Relaxed structures: Ba2InNbO6

Biaxial strain was applied to Ba2InNbO6 in the (001) plane. Positive strain is tensile. The atoms and the rest of the lattice relaxed, so that the only stress is the imposed one.

Ba2InNbO6 (P4/mmm), +1% biaxial strain in the (001) plane, relaxed in PBEsol:
{"group": "P4/mmm", "cell": {"a": 4.162, "c": 8.328}, "sites": [["Ba", "2g", 0, 0, 0.2316], ["In", "1c", 0.5, 0.5, 0], ["Nb", "1d", 0.5, 0.5, 0.5], ["O", "2e", 0, 0.5, 0.5], ["O", "2f", 0, 0.5, 0], ["O", "2h", 0.5, 0.5, 0.2697]]}

Ba2InNbO6 (P4/mmm), +2% biaxial strain in the (001) plane, relaxed in PBEsol:
{"group": "P4/mmm", "cell": {"a": 4.204, "c": 8.276}, "sites": [["Ba", "2g", 0, 0, 0.2317], ["In", "1c", 0.5, 0.5, 0], ["Nb", "1d", 0.5, 0.5, 0.5], ["O", "2e", 0, 0.5, 0.5], ["O", "2f", 0, 0.5, 0], ["O", "2h", 0.5, 0.5, 0.2691]]}

Ba2InNbO6 (P4/mmm), +3% biaxial strain in the (001) plane, relaxed in PBEsol:
{"group": "P4/mmm", "cell": {"a": 4.245, "c": 8.227}, "sites": [["Ba", "2g", 0, 0, 0.2317], ["In", "1c", 0.5, 0.5, 0], ["Nb", "1d", 0.5, 0.5, 0.5], ["O", "2e", 0, 0.5, 0.5], ["O", "2f", 0, 0.5, 0], ["O", "2h", 0.5, 0.5, 0.2686]]}

Ba2InNbO6 (P4/mmm), +3% biaxial strain in the (001) plane, other dimensions held, relaxed in PBEsol:
{"group": "P4/mmm", "cell": {"a": 4.245, "c": 8.384}, "sites": [["Ba", "2g", 0, 0, 0.2317], ["In", "1c", 0.5, 0.5, 0], ["Nb", "1d", 0.5, 0.5, 0.5], ["O", "2e", 0, 0.5, 0.5], ["O", "2f", 0, 0.5, 0], ["O", "2h", 0.5, 0.5, 0.271]]}
